Relaxed structures: Ce2Pt4ZnSn3

Biaxial strain was applied to Ce2Pt4ZnSn3 in the (110) plane. Positive strain is tensile. The atoms and the rest of the lattice relaxed, so that the only stress is the imposed one.

Ce2Pt4ZnSn3 (P-4m2), spin-polarized, unstable to distortion according to a learned potential, relaxed in PBEsol (GPAW):
{"group": "P-4m2", "cell": {"a": 4.413, "c": 10.739}, "sites": [["Ce", "2g", 0, 0.5, 0.2553], ["Pt", "1a", 0, 0, 0], ["Pt", "1b", 0.5, 0.5, 0], ["Pt", "2g", 0, 0.5, 0.6289], ["Sn", "1d", 0, 0, 0.5], ["Sn", "2g", 0, 0.5, 0.8666], ["Zn", "1c", 0.5, 0.5, 0.5]]}

Ce2Pt4ZnSn3 (P-4m2), -0.75% biaxial strain in the (110) plane, spin-polarized, relaxed in PBEsol (GPAW):
{"group": "C222", "cell": {"a": 6.194, "b": 6.331, "c": 10.659}, "sites": [["Ce", "4k", 0.25, 0.25, 0.7454], ["Pt", "2a", 0, 0, 0], ["Pt", "2b", 0, 0.5, 0], ["Pt", "4k", 0.25, 0.25, 0.3722], ["Sn", "2d", 0, 0, 0.5], ["Sn", "4k", 0.25, 0.25, 0.1332], ["Zn", "2c", 0, 0.5, 0.5]]}

Ce2Pt4ZnSn3 (P-4m2), -1.5% biaxial strain in the (110) plane, spin-polarized, relaxed in PBEsol (GPAW):
{"group": "C222", "cell": {"a": 6.147, "b": 6.426, "c": 10.578}, "sites": [["Ce", "4k", 0.25, 0.25, 0.7458], ["Pt", "2a", 0, 0, 0], ["Pt", "2b", 0, 0.5, 0], ["Pt", "4k", 0.25, 0.25, 0.3736], ["Sn", "2d", 0, 0, 0.5], ["Sn", "4k", 0.25, 0.25, 0.133], ["Zn", "2c", 0, 0.5, 0.5]]}

Ce2Pt4ZnSn3 (P-4m2), -2.25% biaxial strain in the (110) plane, spin-polarized, relaxed in PBEsol (GPAW):
{"group": "C222", "cell": {"a": 6.1, "b": 6.534, "c": 10.498}, "sites": [["Ce", "4k", 0.25, 0.25, 0.7462], ["Pt", "2a", 0, 0, 0], ["Pt", "2b", 0, 0.5, 0], ["Pt", "4k", 0.25, 0.25, 0.3751], ["Sn", "2d", 0, 0, 0.5], ["Sn", "4k", 0.25, 0.25, 0.1326], ["Zn", "2c", 0, 0.5, 0.5]]}

Ce2Pt4ZnSn3 (P-4m2), -2.25% biaxial strain in the (110) plane, other dimensions held, spin-polarized, relaxed in PBEsol (GPAW):
{"group": "C222", "cell": {"a": 6.1, "b": 6.24, "c": 10.498}, "sites": [["Ce", "4k", 0.25, 0.25, 0.745], ["Pt", "2a", 0, 0, 0], ["Pt", "2b", 0, 0.5, 0], ["Pt", "4k", 0.25, 0.25, 0.3727], ["Sn", "2d", 0, 0, 0.5], ["Sn", "4k", 0.25, 0.25, 0.1345], ["Zn", "2c", 0, 0.5, 0.5]]}
